Relaxed structures: InAlS3

Biaxial strain was applied to InAlS3 in the (0001) plane. Positive strain is tensile. Indices refer to the conventional cell of the ordered crystal (R3m). The atoms and the rest of the lattice relaxed, so that the only stress is the imposed one.

InAlS3 (R3m), relaxed in rev-vdW-DF2 (Quantum ESPRESSO):
{"group": "R3m", "cell": {"a": 3.77, "c": 26.967}, "sites": [["Al", "3a", 0, 0, 0.1902], ["In", "3a", 0, 0, 0.6659], ["S", "3a", 0, 0, 0.0477], ["S", "3a", 0, 0, 0.2723], ["S", "3a", 0, 0, 0.8239]]}

InAlS3 (R3m), relaxed in LDA (VASP):
{"group": "R3m", "cell": {"a": 3.719, "c": 26.314}, "sites": [["Al", "3a", 0, 0, 0.1893], ["In", "3a", 0, 0, 0.6664], ["S", "3a", 0, 0, 0.0489], ["S", "3a", 0, 0, 0.2727], ["S", "3a", 0, 0, 0.8227]]}

InAlS3 (R3m), relaxed in vdW-DF2 (SIESTA):
{"group": "R3m", "cell": {"a": 3.91, "c": 27.97}, "sites": [["Al", "3a", 0, 0, 0.2091], ["In", "3a", 0, 0, 0.7346], ["S", "3a", 0, 0, 0.1287], ["S", "3a", 0, 0, 0.3534], ["S", "3a", 0, 0, 0.5743]]}

InAlS3 (R3m), +0.75% biaxial strain in the (0001) plane, relaxed in r2SCAN+D3(BJ) (VASP):
{"group": "R3m", "cell": {"a": 3.771, "c": 26.73}, "sites": [["Al", "3a", 0, 0, 0.1901], ["In", "3a", 0, 0, 0.6657], ["S", "3a", 0, 0, 0.0468], ["S", "3a", 0, 0, 0.272], ["S", "3a", 0, 0, 0.8253]]}

InAlS3 (R3m), +0.75% biaxial strain in the (0001) plane, relaxed in rev-vdW-DF2 (Quantum ESPRESSO):
{"group": "R3m", "cell": {"a": 3.798, "c": 26.784}, "sites": [["Al", "3a", 0, 0, 0.1898], ["In", "3a", 0, 0, 0.6661], ["S", "3a", 0, 0, 0.0477], ["S", "3a", 0, 0, 0.2725], ["S", "3a", 0, 0, 0.8239]]}

InAlS3 (R3m), +0.75% biaxial strain in the (0001) plane, relaxed in LDA (VASP):
{"group": "R3m", "cell": {"a": 3.747, "c": 26.105}, "sites": [["Al", "3a", 0, 0, 0.1888], ["In", "3a", 0, 0, 0.6667], ["S", "3a", 0, 0, 0.049], ["S", "3a", 0, 0, 0.2729], ["S", "3a", 0, 0, 0.8227]]}

InAlS3 (R3m), +0.75% biaxial strain in the (0001) plane, relaxed in vdW-DF2 (SIESTA):
{"group": "R3m", "cell": {"a": 3.94, "c": 27.815}, "sites": [["Al", "3a", 0, 0, 0.7906], ["In", "3a", 0, 0, 0.2655], ["S", "3a", 0, 0, 0.4257], ["S", "3a", 0, 0, 0.6466], ["S", "3a", 0, 0, 0.8715]]}

InAlS3 (R3m), +1.5% biaxial strain in the (0001) plane, relaxed in r2SCAN+D3(BJ) (VASP):
{"group": "R3m", "cell": {"a": 3.799, "c": 26.536}, "sites": [["Al", "3a", 0, 0, 0.2104], ["In", "3a", 0, 0, 0.7341], ["S", "3a", 0, 0, 0.1278], ["S", "3a", 0, 0, 0.3531], ["S", "3a", 0, 0, 0.5746]]}

InAlS3 (R3m), +1.5% biaxial strain in the (0001) plane, relaxed in rev-vdW-DF2 (Quantum ESPRESSO):
{"group": "R3m", "cell": {"a": 3.827, "c": 26.59}, "sites": [["Al", "3a", 0, 0, 0.7893], ["In", "3a", 0, 0, 0.2663], ["S", "3a", 0, 0, 0.4239], ["S", "3a", 0, 0, 0.6478], ["S", "3a", 0, 0, 0.8726]]}

InAlS3 (R3m), +1.5% biaxial strain in the (0001) plane, relaxed in LDA (VASP):
{"group": "R3m", "cell": {"a": 3.775, "c": 25.872}, "sites": [["Al", "3a", 0, 0, 0.7881], ["In", "3a", 0, 0, 0.2669], ["S", "3a", 0, 0, 0.4227], ["S", "3a", 0, 0, 0.6493], ["S", "3a", 0, 0, 0.8731]]}

InAlS3 (R3m), +1.5% biaxial strain in the (0001) plane, relaxed in vdW-DF2 (SIESTA):
{"group": "R3m", "cell": {"a": 3.969, "c": 27.665}, "sites": [["Al", "3a", 0, 0, 0.8097], ["In", "3a", 0, 0, 0.3343], ["S", "3a", 0, 0, 0.1742], ["S", "3a", 0, 0, 0.7283], ["S", "3a", 0, 0, 0.9534]]}

InAlS3 (R3m), +2.25% biaxial strain in the (0001) plane, relaxed in r2SCAN+D3(BJ) (VASP):
{"group": "R3m", "cell": {"a": 3.827, "c": 26.344}, "sites": [["Al", "3a", 0, 0, 0.2109], ["In", "3a", 0, 0, 0.7339], ["S", "3a", 0, 0, 0.1277], ["S", "3a", 0, 0, 0.353], ["S", "3a", 0, 0, 0.5746]]}

InAlS3 (R3m), +2.25% biaxial strain in the (0001) plane, relaxed in rev-vdW-DF2 (Quantum ESPRESSO):
{"group": "R3m", "cell": {"a": 3.855, "c": 26.378}, "sites": [["Al", "3a", 0, 0, 0.8113], ["In", "3a", 0, 0, 0.3335], ["S", "3a", 0, 0, 0.1761], ["S", "3a", 0, 0, 0.7272], ["S", "3a", 0, 0, 0.952]]}

InAlS3 (R3m), +2.25% biaxial strain in the (0001) plane, relaxed in LDA (VASP):
{"group": "R3m", "cell": {"a": 3.803, "c": 25.607}, "sites": [["Al", "3a", 0, 0, 0.7873], ["In", "3a", 0, 0, 0.2672], ["S", "3a", 0, 0, 0.4226], ["S", "3a", 0, 0, 0.6497], ["S", "3a", 0, 0, 0.8733]]}

InAlS3 (R3m), +2.25% biaxial strain in the (0001) plane, relaxed in vdW-DF2 (SIESTA):
{"group": "R3m", "cell": {"a": 3.999, "c": 27.5}, "sites": [["Al", "3a", 0, 0, 0.1899], ["In", "3a", 0, 0, 0.6658], ["S", "3a", 0, 0, 0.0467], ["S", "3a", 0, 0, 0.2718], ["S", "3a", 0, 0, 0.8258]]}

InAlS3 (R3m), +2.25% biaxial strain in the (0001) plane, other dimensions held, relaxed in r2SCAN+D3(BJ) (VASP) (doubtful: two programs disagree under rev-vdW-DF2):
{"group": "R3m", "cell": {"a": 3.827, "c": 26.905}, "sites": [["Al", "3a", 0, 0, 0.2094], ["In", "3a", 0, 0, 0.7348], ["S", "3a", 0, 0, 0.1279], ["S", "3a", 0, 0, 0.3549], ["S", "3a", 0, 0, 0.5732]]}

InAlS3 (R3m), +2.25% biaxial strain in the (0001) plane, other dimensions held, relaxed in rev-vdW-DF2 (Quantum ESPRESSO) (doubtful: two programs disagree under rev-vdW-DF2):
{"group": "R3m", "cell": {"a": 3.855, "c": 26.958}, "sites": [["Al", "3a", 0, 0, 0.8097], ["In", "3a", 0, 0, 0.3344], ["S", "3a", 0, 0, 0.1746], ["S", "3a", 0, 0, 0.7274], ["S", "3a", 0, 0, 0.9539]]}

InAlS3 (R3m), +2.25% biaxial strain in the (0001) plane, other dimensions held, relaxed in LDA (VASP):
{"group": "R3m", "cell": {"a": 3.803, "c": 26.322}, "sites": [["Al", "3a", 0, 0, 0.7894], ["In", "3a", 0, 0, 0.2661], ["S", "3a", 0, 0, 0.4244], ["S", "3a", 0, 0, 0.6471], ["S", "3a", 0, 0, 0.873]]}

InAlS3 (R3m), +2.25% biaxial strain in the (0001) plane, other dimensions held, relaxed in vdW-DF2 (SIESTA):
{"group": "R3m", "cell": {"a": 3.999, "c": 27.967}, "sites": [["Al", "3a", 0, 0, 0.191], ["In", "3a", 0, 0, 0.6651], ["S", "3a", 0, 0, 0.0453], ["S", "3a", 0, 0, 0.2717], ["S", "3a", 0, 0, 0.8269]]}
